Relaxed structures: Ti5Nb5Mo2

One point defect at a time was put into Ti5Nb5Mo2: Ti vacancy (next to 6 Mo, 6 Nb and 2 Ti); Ti vacancy (next to 3 Mo, 8 Nb and 3 Ti); Ti-on-Nb antisite (next to 4 Nb and 10 Ti). The perfect cell has 36 atoms. Its lattice was held, and the atoms relaxed.

Ti5Nb5Mo2 (C2/m), relaxed in r2SCAN+D3(BJ)-ATM:
{"group": "C2/m", "cell": {"a": 9.68, "b": 4.595, "c": 9.793, "beta": 110.64}, "sites": [["Mo", "4i", 0.171, 0.5, 0.995], ["Nb", "2d", 0, 0.5, 0.5], ["Nb", "4i", 0.082, 0.5, 0.2351], ["Nb", "4i", 0.2481, 0, 0.2525], ["Ti", "2a", 0, 0, 0], ["Ti", "4i", 0.0938, 0, 0.7607], ["Ti", "4i", 0.1617, 0, 0.5045]]}

A neutral Ti vacancy (next to 6 Mo, 6 Nb and 2 Ti) in Ti5Nb5Mo2 (C2/m), 36-atom cell, relaxed in r2SCAN:
{"group": "C2/m", "cell": {"a": 9.71, "b": 13.837, "c": 9.83, "beta": 110.7}, "sites": [["Mo", "4i", 0.1689, 0.5, 0.9956], ["Mo", "8j", 0.1705, 0.1663, 0.994], ["Nb", "2d", 0, 0.5, 0.5], ["Nb", "4h", 0, 0.1687, 0.5], ["Nb", "4i", 0.0791, 0.5, 0.2386], ["Nb", "4i", 0.2307, 0, 0.2365], ["Nb", "8j", 0.0817, 0.1722, 0.2366], ["Nb", "8j", 0.2495, 0.3346, 0.2511], ["Ti", "4g", 0, 0.3332, 0], ["Ti", "4i", 0.088, 0, 0.7739], ["Ti", "4i", 0.1568, 0, 0.5025], ["Ti", "8j", 0.0996, 0.3356, 0.7628], ["Ti", "8j", 0.163, 0.3357, 0.5031]]}

A neutral Ti vacancy (next to 6 Mo, 6 Nb and 2 Ti) in Ti5Nb5Mo2 (C2/m), 36-atom cell, relaxed in PBEsol:
{"group": "C2/m", "cell": {"a": 9.623, "b": 13.673, "c": 9.712, "beta": 110.39}, "sites": [["Mo", "4i", 0.168, 0.5, 0.9954], ["Mo", "8j", 0.1704, 0.1661, 0.9944], ["Nb", "2d", 0, 0.5, 0.5], ["Nb", "4h", 0, 0.1683, 0.5], ["Nb", "4i", 0.0813, 0.5, 0.2417], ["Nb", "4i", 0.2324, 0, 0.2369], ["Nb", "8j", 0.0833, 0.1719, 0.2391], ["Nb", "8j", 0.2496, 0.3345, 0.2493], ["Ti", "4g", 0, 0.3334, 0], ["Ti", "4i", 0.0871, 0, 0.7739], ["Ti", "4i", 0.1566, 0, 0.5003], ["Ti", "8j", 0.0977, 0.3355, 0.7614], ["Ti", "8j", 0.1622, 0.3355, 0.501]]}

A neutral Ti vacancy (next to 6 Mo, 6 Nb and 2 Ti) in Ti5Nb5Mo2 (C2/m), 36-atom cell, relaxed in r2SCAN+D3(BJ)-ATM:
{"group": "C2/m", "cell": {"a": 9.68, "b": 13.784, "c": 9.793, "beta": 110.64}, "sites": [["Mo", "4i", 0.1689, 0.5, 0.9957], ["Mo", "8j", 0.1701, 0.166, 0.994], ["Nb", "2d", 0, 0.5, 0.5], ["Nb", "4h", 0, 0.1687, 0.5], ["Nb", "4i", 0.0794, 0.5, 0.2395], ["Nb", "4i", 0.2305, 0, 0.2362], ["Nb", "8j", 0.0819, 0.1721, 0.2372], ["Nb", "8j", 0.2495, 0.3346, 0.2511], ["Ti", "4g", 0, 0.3332, 0], ["Ti", "4i", 0.0875, 0, 0.7736], ["Ti", "4i", 0.1569, 0, 0.5021], ["Ti", "8j", 0.0991, 0.3356, 0.7624], ["Ti", "8j", 0.1629, 0.3357, 0.5026]]}

A neutral Ti vacancy (next to 3 Mo, 8 Nb and 3 Ti) in Ti5Nb5Mo2 (C2/m), 36-atom cell, relaxed in r2SCAN:
35
Lattice="4.8548 -6.9187 0.0042 -4.8548 -6.9187 -0.0042 3.4831 0 -9.1922" pbc="T T T"
Mo 6.666 -9.263 -9.183
Mo 6.666 -4.575 -9.183
Mo 1.798 -6.919 -9.112
Nb 3.467 -11.53 -7.082
Nb 3.467 -2.307 -7.082
Nb 3.495 -6.919 -6.958
Ti 6.653 -6.919 -6.997
Ti 1.785 -9.194 -6.935
Nb 5.034 -9.229 -6.931
Nb 0.157 -6.919 -6.899
Ti 1.785 -4.644 -6.935
Nb 5.034 -4.608 -6.931
Nb 1.669 -11.43 -4.705
Nb 1.669 -2.408 -4.705
Ti -1.568 -6.919 -4.561
Nb 1.746 -6.919 -4.599
Ti 0.088 -9.171 -4.547
Ti 3.421 -9.127 -4.536
Ti 0.088 -4.667 -4.547
Ti 3.421 -4.711 -4.536
Ti 5.291 -6.919 -4.274
Nb -1.76 -8.94 -2.333
Nb 3.278 -6.919 -2.311
Nb -1.76 -4.897 -2.333
Nb -0.003 -11.489 -2.183
Ti 1.769 -9.289 -2.203
Ti 1.769 -4.548 -2.203
Nb -0.003 -2.348 -2.183
Nb 0.115 -6.919 -2.142
Ti -4.721 -6.919 -0.203
Mo -3.206 -9.221 -0.034
Ti -0.04 -9.189 -0.025
Mo 1.697 -6.919 -0.015
Mo -3.206 -4.617 -0.034
Ti -0.04 -4.648 -0.025

A neutral Ti vacancy (next to 3 Mo, 8 Nb and 3 Ti) in Ti5Nb5Mo2 (C2/m), 36-atom cell, relaxed in PBEsol:
35
Lattice="4.8114 -6.8363 0.02 -4.8114 -6.8363 -0.02 3.4221 0 -9.0895" pbc="T T T"
Mo 1.759 -6.836 -9.017
Nb 3.41 -11.399 -6.973
Nb 3.41 -2.274 -6.973
Ti 1.748 -9.086 -6.854
Nb 3.445 -6.836 -6.855
Ti 6.571 -6.836 -6.904
Ti 1.748 -4.587 -6.854
Nb 4.972 -9.119 -6.846
Nb 0.139 -6.836 -6.839
Nb 4.972 -4.553 -6.846
Nb 1.648 -11.293 -4.65
Nb 1.648 -2.38 -4.65
Ti 0.068 -9.07 -4.494
Ti 3.369 -9.031 -4.488
Ti -1.56 -6.836 -4.548
Nb 1.72 -6.836 -4.544
Ti 0.068 -4.602 -4.494
Ti 3.369 -4.641 -4.488
Ti 5.236 -6.836 -4.207
Nb -1.749 -8.842 -2.307
Nb 3.246 -6.836 -2.27
Nb -1.749 -4.831 -2.307
Nb -0.016 -11.339 -2.182
Ti 1.726 -9.165 -2.189
Ti 1.726 -4.507 -2.189
Nb -0.016 -2.334 -2.182
Nb 0.101 -6.836 -2.137
Ti -4.673 -6.836 -0.226
Mo 3.157 -9.153 0.014
Mo -3.179 -9.115 -0.043
Ti -0.039 -9.08 -0.021
Mo 1.683 -6.836 -0.007
Mo -3.179 -4.558 -0.043
Ti -0.039 -4.592 -0.021
Mo 3.157 -4.52 0.014

A neutral Ti vacancy (next to 3 Mo, 8 Nb and 3 Ti) in Ti5Nb5Mo2 (C2/m), 36-atom cell, relaxed in r2SCAN+D3(BJ)-ATM:
35
Lattice="4.8402 -6.8922 0.0075 -4.8402 -6.8922 -0.0075 3.4665 0 -9.1592" pbc="T T T"
Mo 6.64 -9.229 -9.15
Mo 1.789 -6.892 -9.078
Mo 6.64 -4.556 -9.15
Nb 3.452 -11.487 -7.049
Ti 6.63 -6.892 -6.967
Nb 3.452 -2.297 -7.049
Ti 1.778 -9.159 -6.906
Nb 5.016 -9.194 -6.904
Nb 0.153 -6.892 -6.876
Nb 3.483 -6.892 -6.921
Ti 1.778 -4.625 -6.906
Nb 5.016 -4.59 -6.904
Nb 1.661 -11.385 -4.687
Nb 1.661 -2.4 -4.687
Ti -1.56 -6.892 -4.559
Nb 1.738 -6.892 -4.579
Ti 0.084 -9.137 -4.528
Ti 3.407 -9.091 -4.524
Ti 3.407 -4.693 -4.524
Ti 0.084 -4.647 -4.528
Ti 5.281 -6.892 -4.246
Nb -1.765 -8.892 -2.325
Nb 3.271 -6.892 -2.3
Nb -1.765 -4.892 -2.325
Nb -0.008 -11.437 -2.185
Ti 1.759 -9.252 -2.2
Ti 1.759 -4.532 -2.2
Nb -0.008 -2.348 -2.185
Nb 0.115 -6.892 -2.141
Ti -4.705 -6.892 -0.212
Mo -3.197 -9.184 -0.037
Ti -0.04 -9.153 -0.025
Mo 1.695 -6.892 -0.013
Mo -3.197 -4.6 -0.037
Ti -0.04 -4.632 -0.025

A neutral Ti-on-Nb antisite (next to 4 Nb and 10 Ti) in Ti5Nb5Mo2 (C2/m), 36-atom cell, relaxed in r2SCAN:
{"group": "C2/m", "cell": {"a": 9.71, "b": 13.837, "c": 9.83, "beta": 110.7}, "sites": [["Mo", "4i", 0.1713, 0.5, 0.9955], ["Mo", "8j", 0.1709, 0.1669, 0.9948], ["Nb", "4h", 0, 0.1646, 0.5], ["Nb", "4i", 0.0815, 0.5, 0.2326], ["Nb", "4i", 0.2462, 0, 0.2506], ["Nb", "8j", 0.0817, 0.167, 0.2346], ["Nb", "8j", 0.2481, 0.333, 0.2533], ["Ti", "2a", 0, 0, 0], ["Ti", "2d", 0, 0.5, 0.5], ["Ti", "4g", 0, 0.3333, 0], ["Ti", "4i", 0.0929, 0, 0.7596], ["Ti", "4i", 0.1652, 0, 0.5047], ["Ti", "8j", 0.0939, 0.3343, 0.7607], ["Ti", "8j", 0.1619, 0.3309, 0.5062]]}

A neutral Ti-on-Nb antisite (next to 4 Nb and 10 Ti) in Ti5Nb5Mo2 (C2/m), 36-atom cell, relaxed in PBEsol:
{"group": "C2/m", "cell": {"a": 9.623, "b": 13.673, "c": 9.712, "beta": 110.39}, "sites": [["Mo", "4i", 0.1709, 0.5, 0.9959], ["Mo", "8j", 0.1707, 0.1668, 0.995], ["Nb", "4h", 0, 0.1649, 0.5], ["Nb", "4i", 0.0828, 0.5, 0.2363], ["Nb", "4i", 0.2467, 0, 0.2496], ["Nb", "8j", 0.0831, 0.167, 0.2374], ["Nb", "8j", 0.248, 0.3331, 0.2518], ["Ti", "2a", 0, 0, 0], ["Ti", "2d", 0, 0.5, 0.5], ["Ti", "4g", 0, 0.3334, 0], ["Ti", "4i", 0.0925, 0, 0.7588], ["Ti", "4i", 0.1645, 0, 0.5022], ["Ti", "8j", 0.0932, 0.334, 0.7598], ["Ti", "8j", 0.1607, 0.3313, 0.5036]]}

A neutral Ti-on-Nb antisite (next to 4 Nb and 10 Ti) in Ti5Nb5Mo2 (C2/m), 36-atom cell, relaxed in r2SCAN+D3(BJ)-ATM:
{"group": "C2/m", "cell": {"a": 9.68, "b": 13.784, "c": 9.793, "beta": 110.64}, "sites": [["Mo", "4i", 0.1712, 0.5, 0.9955], ["Mo", "8j", 0.1709, 0.1669, 0.9948], ["Nb", "4h", 0, 0.1647, 0.5], ["Nb", "4i", 0.0817, 0.5, 0.2335], ["Nb", "4i", 0.2463, 0, 0.2508], ["Nb", "8j", 0.0819, 0.167, 0.2353], ["Nb", "8j", 0.2481, 0.333, 0.2533], ["Ti", "2a", 0, 0, 0], ["Ti", "2d", 0, 0.5, 0.5], ["Ti", "4g", 0, "1/3", 0], ["Ti", "4i", 0.0926, 0, 0.7593], ["Ti", "4i", 0.1651, 0, 0.5042], ["Ti", "8j", 0.0935, 0.3343, 0.7602], ["Ti", "8j", 0.1616, 0.3311, 0.5057]]}
